Computed properties of LaY3Al4O12 (Im-3m)

LaY3Al4O12 was derived from LaAlO3 (Pm-3m) by replacing 75% of the La by Y in an ordered pattern.

How was it computed?
Quantum ESPRESSO relaxed the cell in PBEsol, with GBRV 1.5 ultrasoft PBEsol pseudopotentials, cutoffs of 40 Ry for the orbitals and 320 Ry for the density, and Gaussian smearing of 0.02 eV. A copy was also relaxed with the machine-learned potential MACE-MPA-0+D3(BJ).

Computing times, on virtual CPUs of a shared server
Method | k-points | One run
PBEsol (Quantum ESPRESSO) | 4×4×4 | 2.5 min on 2 CPUs
MACE-MPA-0+D3(BJ) | n/a | under 1 s on 1 CPU
One run is the wall time to compute the 20-atom cell from scratch, at fixed geometry with those k-points, plus any analysis of its bands, orbitals and charges, which differs between methods.

A machine-learned potential finds that this structure, once disturbed, distorts and gains at least 72 meV per atom.

Where are the atoms?
{"space_group": "Im-3m (No. 229)", "abc_angstrom": [7.407, 7.407, 7.407], "angles": [90, 90, 90], "sites": [["O", "24h", 0, 0.2525, 0.2525], ["Al", "8c", 0.25, 0.25, 0.25], ["Y", "6b", 0, 0, 0.5], ["La", "2a", 0, 0, 0]]}

Al has 6 O at 1.85 Å.

What does the calculation predict?
Property | Method and value
Band gap (eV) | PBEsol gives 2.96
Formation energy (eV/atom) | PBEsol gives −3.332, MACE-MPA-0+D3(BJ) gives −3.486
Volume per atom (Å³) | PBEsol gives 10.16, MACE-MPA-0+D3(BJ) gives 10.24
Harmonic-mean electron mass (m_e) | PBEsol gives 0.469
Harmonic-mean hole mass (m_e) | PBEsol gives 0.77

In PBEsol the gap is indirect; the valence edge is mainly O p; the conduction edge is mainly Y d.

What is known of its stability?
At 0 K, MACE-MPA-0+D3(BJ) finds it unstable, with imaginary vibration at the zone centre (down to 235i cm⁻¹).